Relaxed structures: Cr2B3

Shear strain was applied to Cr2B3 between [100] and [001]. The strain is the decrease of the right angle between them, in hundredths of a radian. Only the atoms relaxed in the strained cells.

Cr2B3 (Cmcm), +1.2% shear strain between [100] and [001], relaxed in r2SCAN (VASP):
{"group": "C2/c", "cell": {"a": 2.913, "b": 18.112, "c": 2.936, "beta": 90.69}, "sites": [["B", "4e", 0, 0.3271, 0.75], ["B", "4e", 0, 0.381, 0.25], ["B", "4e", 0, 0.4763, 0.25], ["Cr", "4e", 0, 0.0717, 0.25], ["Cr", "4e", 0, 0.2027, 0.75]]}

Cr2B3 (Cmcm), +1.2% shear strain between [100] and [001], relaxed in PBEsol (VASP):
{"group": "C2/c", "cell": {"a": 2.891, "b": 18.055, "c": 2.931, "beta": 90.69}, "sites": [["B", "4e", 0, 0.327, 0.75], ["B", "4e", 0, 0.3809, 0.25], ["B", "4e", 0, 0.4763, 0.25], ["Cr", "4e", 0, 0.0719, 0.25], ["Cr", "4e", 0, 0.2031, 0.75]]}

Cr2B3 (Cmcm), +2.4% shear strain between [100] and [001], relaxed in r2SCAN (VASP):
{"group": "C2/c", "cell": {"a": 2.913, "b": 18.112, "c": 2.936, "beta": 91.38}, "sites": [["B", "4e", 0, 0.3271, 0.25], ["B", "4e", 0, 0.381, 0.75], ["B", "4e", 0, 0.4763, 0.75], ["Cr", "4e", 0, 0.0717, 0.75], ["Cr", "4e", 0, 0.2027, 0.25]]}

Cr2B3 (Cmcm), +2.4% shear strain between [100] and [001], relaxed in PBEsol (VASP):
{"group": "C2/c", "cell": {"a": 2.891, "b": 18.055, "c": 2.931, "beta": 91.38}, "sites": [["B", "4e", 0, 0.3271, 0.75], ["B", "4e", 0, 0.3809, 0.25], ["B", "4e", 0, 0.4763, 0.25], ["Cr", "4e", 0, 0.0719, 0.25], ["Cr", "4e", 0, 0.2031, 0.75]]}

Cr2B3 (Cmcm), +3.6% shear strain between [100] and [001], relaxed in r2SCAN (VASP):
{"group": "C2/c", "cell": {"a": 2.913, "b": 18.112, "c": 2.936, "beta": 92.06}, "sites": [["B", "4e", 0, 0.3272, 0.75], ["B", "4e", 0, 0.381, 0.25], ["B", "4e", 0, 0.4763, 0.25], ["Cr", "4e", 0, 0.0717, 0.25], ["Cr", "4e", 0, 0.2027, 0.75]]}

Cr2B3 (Cmcm), +3.6% shear strain between [100] and [001], relaxed in PBEsol (VASP):
{"group": "C2/c", "cell": {"a": 2.891, "b": 18.055, "c": 2.931, "beta": 92.06}, "sites": [["B", "4e", 0, 0.3271, 0.75], ["B", "4e", 0, 0.3809, 0.25], ["B", "4e", 0, 0.4763, 0.25], ["Cr", "4e", 0, 0.0719, 0.25], ["Cr", "4e", 0, 0.2031, 0.75]]}
